Relaxed structures: In4SbPBi2

In In4SbPBi2, every In atom was replaced by Al, Ga, Au or Tl. Each began in the structure of In4SbPBi2, and the atoms and the lattice relaxed within its symmetry.

In4SbPBi2 (I-4), relaxed in B3LYP (VASP):
{"group": "I-4", "cell": {"a": 6.615, "c": 13.104}, "sites": [["Bi", "2a", 0, 0, 0], ["Bi", "2c", 0, 0.5, 0.25], ["In", "8g", 0.2245, 0.7328, 0.6312], ["P", "2d", 0, 0.5, 0.75], ["Sb", "2b", 0, 0, 0.5]]}

Al4SbPBi2 (I-4), relaxed in PBEsol (our DFT code):
{"group": "I-4", "cell": {"a": 6.078, "c": 12.074}, "sites": [["Al", "8g", 0.2208, 0.7299, 0.6321], ["Bi", "2a", 0, 0, 0], ["Bi", "2c", 0, 0.5, 0.25], ["P", "2d", 0, 0.5, 0.75], ["Sb", "2b", 0, 0, 0.5]]}

Al4SbPBi2 (I-4), relaxed in HSE06 (our DFT code):
{"group": "I-4", "cell": {"a": 6.082, "c": 12.093}, "sites": [["Al", "8g", 0.2217, 0.7302, 0.632], ["Bi", "2a", 0, 0, 0], ["Bi", "2c", 0, 0.5, 0.25], ["P", "2d", 0, 0.5, 0.75], ["Sb", "2b", 0, 0, 0.5]]}

Ga4SbPBi2 (I-4), relaxed in PBEsol (our DFT code):
{"group": "I-4", "cell": {"a": 6.053, "c": 12.015}, "sites": [["Bi", "2a", 0, 0, 0], ["Bi", "2c", 0, 0.5, 0.25], ["Ga", "8g", 0.2196, 0.7297, 0.632], ["P", "2d", 0, 0.5, 0.75], ["Sb", "2b", 0, 0, 0.5]]}

Ga4SbPBi2 (I-4), relaxed in HSE06 (our DFT code):
{"group": "I-4", "cell": {"a": 6.075, "c": 12.068}, "sites": [["Bi", "2a", 0, 0, 0], ["Bi", "2c", 0, 0.5, 0.25], ["Ga", "8g", 0.2208, 0.7302, 0.6318], ["P", "2d", 0, 0.5, 0.75], ["Sb", "2b", 0, 0, 0.5]]}

Ga4SbPBi2 (I-4), relaxed in B3LYP (VASP):
{"group": "I-4", "cell": {"a": 6.19, "c": 12.261}, "sites": [["Bi", "2a", 0, 0, 0], ["Bi", "2c", 0, 0.5, 0.25], ["Ga", "8g", 0.2211, 0.7305, 0.6317], ["P", "2d", 0, 0.5, 0.75], ["Sb", "2b", 0, 0, 0.5]]}

Au4SbPBi2 (I-4), unstable to distortion according to a learned potential, relaxed in PBEsol (our DFT code):
{"group": "I-4", "cell": {"a": 4.968, "c": 16.004}, "sites": [["Au", "8g", 0.1643, 0.7358, 0.6338], ["Bi", "2a", 0, 0, 0], ["Bi", "2c", 0, 0.5, 0.25], ["P", "2d", 0, 0.5, 0.75], ["Sb", "2b", 0, 0, 0.5]]}

Au4SbPBi2 (I-4), unstable to distortion according to a learned potential, relaxed in HSE06 (our DFT code):
{"group": "I-4", "cell": {"a": 5.003, "c": 16.081}, "sites": [["Au", "8g", 0.1629, 0.7366, 0.6341], ["Bi", "2a", 0, 0, 0], ["Bi", "2c", 0, 0.5, 0.25], ["P", "2d", 0, 0.5, 0.75], ["Sb", "2b", 0, 0, 0.5]]}

Tl4SbPBi2 (I-4), relaxed in PBEsol (our DFT code):
{"group": "I-4", "cell": {"a": 6.605, "c": 13.097}, "sites": [["Bi", "2a", 0, 0, 0], ["Bi", "2c", 0, 0.5, 0.25], ["P", "2d", 0, 0.5, 0.75], ["Sb", "2b", 0, 0, 0.5], ["Tl", "8g", 0.2234, 0.7324, 0.6316]]}

Tl4SbPBi2 (I-4), relaxed in HSE06 (our DFT code):
{"group": "I-4", "cell": {"a": 6.627, "c": 13.148}, "sites": [["Bi", "2a", 0, 0, 0], ["Bi", "2c", 0, 0.5, 0.25], ["P", "2d", 0, 0.5, 0.75], ["Sb", "2b", 0, 0, 0.5], ["Tl", "8g", 0.2241, 0.7327, 0.6313]]}

Tl4SbPBi2 (I-4), held on the lattice of In4SbPBi2, relaxed in r2SCAN (our DFT code):
{"group": "I-4", "cell": {"a": 6.496, "c": 12.912}, "sites": [["Bi", "2a", 0, 0, 0], ["Bi", "2c", 0, 0.5, 0.25], ["P", "2d", 0, 0.5, 0.75], ["Sb", "2b", 0, 0, 0.5], ["Tl", "8g", 0.2236, 0.7325, 0.6315]]}

Tl4SbPBi2 (I-4), held on the lattice of In4SbPBi2, relaxed in PBEsol (our DFT code):
{"group": "I-4", "cell": {"a": 6.462, "c": 12.836}, "sites": [["Bi", "2a", 0, 0, 0], ["Bi", "2c", 0, 0.5, 0.25], ["P", "2d", 0, 0.5, 0.75], ["Sb", "2b", 0, 0, 0.5], ["Tl", "8g", 0.2231, 0.7323, 0.6317]]}

Tl4SbPBi2 (I-4), held on the lattice of In4SbPBi2, relaxed in HSE06 (our DFT code):
{"group": "I-4", "cell": {"a": 6.486, "c": 12.892}, "sites": [["Bi", "2a", 0, 0, 0], ["Bi", "2c", 0, 0.5, 0.25], ["P", "2d", 0, 0.5, 0.75], ["Sb", "2b", 0, 0, 0.5], ["Tl", "8g", 0.2239, 0.7326, 0.6314]]}
